Relaxed structures: In2GeSiO7

In In2GeSiO7, every In atom was replaced by Al or Ga. Each began in the structure of In2GeSiO7, and the atoms and the lattice relaxed within its symmetry.

Ga2GeSiO7 (Cm), held on the lattice of In2GeSiO7, relaxed in PBEsol (Quantum ESPRESSO):
{"group": "Cm", "cell": {"a": 6.585, "b": 8.752, "c": 4.842, "beta": 102.01}, "sites": [["Ga", "4b", 0.4817, 0.1923, 0.0047], ["Ge", "2a", 0.2459, 0, 0.4022], ["O", "2a", 0.0794, 0.5, 0.3079], ["O", "2a", 0.4006, 0, 0.7646], ["O", "2a", 0.4888, 0.5, 0.4568], ["O", "4b", 0.2349, 0.1739, 0.1929], ["O", "4b", 0.2837, 0.342, 0.7889], ["Si", "2a", 0.2847, 0.5, 0.5956]]}
